Crystal record: AgIn2Sn (Cmmm)

The starting structure is that of In (Im-3m), with 1/4 of the In replaced by Sn and 1/4 of the In replaced by Ag in one ordered arrangement.

How was it computed?
The geometry is from LDA (VASP, 450 eV cutoff) under symmetry constraints. Values from the machine-learned potential PET-OMat-S follow a separate relaxation.

Computing times, on virtual CPUs of a shared server
Method | k-points | One run
LDA (VASP) | 14×14×4 | 2.7 min on 1 CPU
revTPSS (VASP) | 14×14×4 | 6 min on 4 CPUs
PET-OMat-S | n/a | under 1 s on 1 CPU
One run is the wall time to compute the 4-atom cell from scratch, at fixed geometry with those k-points, plus any analysis of its bands, orbitals and charges, which differs between methods.

A machine-learned potential finds that this structure, once disturbed, distorts and gains at least 38 meV per atom. The density of states is a broadened average over interpolated bands, and can be 20% or more from the value at the Fermi level itself. The Fermi velocity is from interpolated bands, which at times puts it 10 to 20% too low.

Where are the atoms?
The crystal is orthorhombic (Cmmm). Its primitive cell in extended XYZ format, in Å:
4
Lattice="1.5934 -2.7408 0 1.5934 2.7408 0 0 0 10.327" pbc="T T T"
Ag 0 0 5.164
In 1.593 0 7.517
In 1.593 0 2.81
Sn 0 0 0

What does the calculation predict?
Property | LDA | PET-OMat-S
Formation energy (eV/atom) | 0.080 | 0.056
Volume per atom (Å³) | 22.55 | 25.05
Density of states at E_F (states/eV per atom) | 0.47 | n/a
Mean Fermi velocity (10⁵ m/s) | 9.3 | n/a

It has no band gap in LDA. With 19×19×5 k-points in place of 14×14×4, LDA gives a mean Fermi velocity of 10.1 × 10⁵ m/s.

What is known of its stability?
At 0 K, PET-OMat-S finds it unstable, with imaginary vibration at the zone centre (down to 41i cm⁻¹). In LDA it is unstable against its elements.